Crystal record: ZnRuPt3 (P2/m)

ZnRuPt3 was modelled from Ir2Pt3 (R-3m) by replacing Ir by Zn, then making a 1 + 1 superlattice of Zn and Ru (11-20) planes ({110} on the underlying cubic axes).

Method
r2SCAN: meta-GGA DFT (VASP), gave the structure
PBEsol: plane-wave DFT (VASP), relaxed for itself
SevenNet-0: machine-learned potential, relaxed for itself

Computing times, on virtual CPUs of a shared Intel Xeon server
Method | k-points | One run
r2SCAN (VASP) | 11×6×3 | not given
PBEsol (VASP) | 11×6×3 | not given
MS1 (VASP) | 11×6×3 | not given
SevenNet-0 | n/a | under 1 s on 1 CPU
PBEsol+DMFT (w2dynamics) | 12×8×4 | 14 min on 8 CPUs
One run is the wall time to compute the 10-atom cell from scratch, at fixed geometry with those k-points, plus any analysis of its bands, orbitals and charges, which differs between methods. DMFT's k-points and times are for primitive cells, which can have fewer atoms, and one run covers its bands and all the iterations of its loop.

The density of states is a broadened average over interpolated bands, and can be 20% or more from the value at the Fermi level itself.

Structure
The crystal is monoclinic, P2/m (No. 10), with a = 4.774 Å, b = 2.776 Å, c = 11.241 Å, β = 98.7°. Its sites are Ru 2m (0.161, 0, 0.5889); Zn 2n (0.335, 1/2, 0.4017); Pt 1a (0, 0, 0), 1e (1/2, 1/2, 0), 2m (0.409, 0, 0.2114), 2n (0.094, 1/2, 0.7868).

Properties
Method | Formation energy (eV/atom) | Volume per atom (Å³) | Bulk modulus (GPa) | Density of states within 0.4 eV of E_F (states/eV per atom)
r2SCAN | −0.063 | 14.73 | n/a | 0.99
PBEsol | −0.035 | 14.43 | n/a | 1.06
SevenNet-0 | −0.068 | 15.05 | 202 | n/a

It has no band gap in r2SCAN, and the states at the Fermi level are mainly Pt d and Ru d. Dynamical mean-field theory (PBEsol+DMFT in w2dynamics; U = 4.7 eV and J = 0.62 eV on Ru d) describes the paramagnet at 600 K. Such results depend on U and J. The paramagnet is a Fermi liquid. It has a mass enhancement of 1.1 and no large unscreened d moment.

Stability
At 0 K, SevenNet-0 finds it unstable, with imaginary vibration in a supercell of 80 atoms (down to 29i cm⁻¹).